Relaxed structures: S

Hydrostatic pressure was applied to S. The atoms and the lattice relaxed at each pressure.

S (R-3), at 2 GPa, relaxed in HSE06+D3 (VASP):
{"group": "R-3", "cell": {"a": 10.499, "c": 4.087}, "sites": [["S", "18f", 0.044, 0.8509, 0.1077]]}

S (R-3), at 2 GPa, relaxed in rev-vdW-DF2 (Quantum ESPRESSO):
{"group": "R-3", "cell": {"a": 10.377, "c": 3.93}, "sites": [["S", "18f", 0.0425, 0.8438, 0.1168]]}

S (R-3), at 2 GPa, relaxed in r2SCAN+D3(BJ) (VASP):
{"group": "R-3", "cell": {"a": 10.463, "c": 3.942}, "sites": [["S", "18f", 0.0429, 0.848, 0.112]]}

S (R-3), at 4 GPa, relaxed in HSE06+D3 (VASP):
{"group": "R-3", "cell": {"a": 10.301, "c": 3.886}, "sites": [["S", "18f", 0.0442, 0.8481, 0.1135]]}

S (R-3), at 4 GPa, relaxed in rev-vdW-DF2 (Quantum ESPRESSO):
{"group": "R-3", "cell": {"a": 10.225, "c": 3.802}, "sites": [["S", "18f", 0.0426, 0.8417, 0.1217]]}

S (R-3), at 4 GPa, relaxed in r2SCAN+D3(BJ) (VASP):
{"group": "R-3", "cell": {"a": 10.302, "c": 3.815}, "sites": [["S", "18f", 0.0431, 0.8458, 0.1161]]}

S (R-3), at 8 GPa, relaxed in HSE06+D3 (VASP):
{"group": "R-3", "cell": {"a": 10.054, "c": 3.672}, "sites": [["S", "18f", 0.0443, 0.8447, 0.1208]]}

S (R-3), at 8 GPa, relaxed in rev-vdW-DF2 (Quantum ESPRESSO):
{"group": "R-3", "cell": {"a": 10.01, "c": 3.647}, "sites": [["S", "18f", 0.0424, 0.8389, 0.1288]]}

S (R-3), at 8 GPa, relaxed in r2SCAN+D3(BJ) (VASP):
{"group": "R-3", "cell": {"a": 10.073, "c": 3.659}, "sites": [["S", "18f", 0.0432, 0.8429, 0.1221]]}
